Relaxed structures: Ni2In3

Biaxial strain was applied to Ni2In3 in the (11-20) plane. Positive strain is tensile. The atoms and the rest of the lattice relaxed, so that the only stress is the imposed one.

Ni2In3 (P-3m1), -1% biaxial strain in the (11-20) plane, relaxed in r2SCAN:
{"group": "C2/m", "cell": {"a": 7.5, "b": 4.412, "c": 5.257, "beta": 90.0}, "sites": [["In", "2a", 0, 0, 0], ["In", "4i", 0.1681, 0.5, 0.3538], ["Ni", "4i", 0.1652, 0.5, 0.8587]]}

Ni2In3 (P-3m1), -1% biaxial strain in the (11-20) plane, relaxed in PBEsol:
{"group": "C2/m", "cell": {"a": 7.46, "b": 4.39, "c": 5.231, "beta": 90.0}, "sites": [["In", "2a", 0, 0, 0], ["In", "4i", 0.1683, 0.5, 0.3546], ["Ni", "4i", 0.1651, 0.5, 0.8592]]}

Ni2In3 (P-3m1), -1% biaxial strain in the (11-20) plane, relaxed in r2SCAN+rVV10:
{"group": "C2/m", "cell": {"a": 7.465, "b": 4.391, "c": 5.238, "beta": 90.0}, "sites": [["In", "2a", 0, 0, 0], ["In", "4i", 0.1682, 0.5, 0.354], ["Ni", "4i", 0.1652, 0.5, 0.8586]]}

Ni2In3 (P-3m1), +1% biaxial strain in the (11-20) plane, relaxed in r2SCAN:
{"group": "C2/m", "cell": {"a": 7.652, "b": 4.337, "c": 5.363, "beta": 90.0}, "sites": [["In", "2a", 0, 0, 0], ["In", "4i", 0.1653, 0.5, 0.3527], ["Ni", "4i", 0.1682, 0.5, 0.8587]]}

Ni2In3 (P-3m1), +1% biaxial strain in the (11-20) plane, relaxed in r2SCAN+rVV10:
{"group": "C2/m", "cell": {"a": 7.615, "b": 4.316, "c": 5.344, "beta": 90.0}, "sites": [["In", "2a", 0, 0, 0], ["In", "4i", 0.1652, 0.5, 0.353], ["Ni", "4i", 0.1682, 0.5, 0.8585]]}

Ni2In3 (P-3m1), +2% biaxial strain in the (11-20) plane, relaxed in r2SCAN:
{"group": "C2/m", "cell": {"a": 7.727, "b": 4.301, "c": 5.416, "beta": 90.0}, "sites": [["In", "2a", 0, 0, 0], ["In", "4i", 0.164, 0.5, 0.3524], ["Ni", "4i", 0.1698, 0.5, 0.8588]]}

Ni2In3 (P-3m1), +2% biaxial strain in the (11-20) plane, relaxed in PBEsol:
{"group": "C2/m", "cell": {"a": 7.686, "b": 4.275, "c": 5.39, "beta": 90.0}, "sites": [["In", "2a", 0, 0, 0], ["In", "4i", 0.1637, 0.5, 0.3531], ["Ni", "4i", 0.1701, 0.5, 0.8593]]}

Ni2In3 (P-3m1), +2% biaxial strain in the (11-20) plane, relaxed in r2SCAN+rVV10:
{"group": "C2/m", "cell": {"a": 7.691, "b": 4.28, "c": 5.396, "beta": 90.0}, "sites": [["In", "2a", 0, 0, 0], ["In", "4i", 0.1639, 0.5, 0.3526], ["Ni", "4i", 0.1698, 0.5, 0.8586]]}

Ni2In3 (P-3m1), +2% biaxial strain in the (11-20) plane, relaxed in HSE06:
{"group": "C2/m", "cell": {"a": 7.745, "b": 4.306, "c": 5.393, "beta": 90.0}, "sites": [["In", "2a", 0, 0, 0], ["In", "4i", 0.1644, 0.5, 0.3518], ["Ni", "4i", 0.1693, 0.5, 0.8579]]}

Ni2In3 (P-3m1), +2% biaxial strain in the (11-20) plane, other dimensions held, relaxed in r2SCAN:
{"group": "C2/m", "cell": {"a": 7.727, "b": 4.374, "c": 5.416, "beta": 90.0}, "sites": [["In", "2a", 0, 0, 0], ["In", "4i", 0.1653, 0.5, 0.3522], ["Ni", "4i", 0.1684, 0.5, 0.8595]]}

Ni2In3 (P-3m1), +2% biaxial strain in the (11-20) plane, other dimensions held, relaxed in PBEsol:
{"group": "C2/m", "cell": {"a": 7.686, "b": 4.351, "c": 5.39, "beta": 90.0}, "sites": [["In", "2a", 0, 0, 0], ["In", "4i", 0.1652, 0.5, 0.353], ["Ni", "4i", 0.1685, 0.5, 0.8601]]}

Ni2In3 (P-3m1), +2% biaxial strain in the (11-20) plane, other dimensions held, relaxed in r2SCAN+rVV10:
{"group": "C2/m", "cell": {"a": 7.691, "b": 4.353, "c": 5.396, "beta": 90.0}, "sites": [["In", "2a", 0, 0, 0], ["In", "4i", 0.1653, 0.5, 0.3524], ["Ni", "4i", 0.1683, 0.5, 0.8593]]}
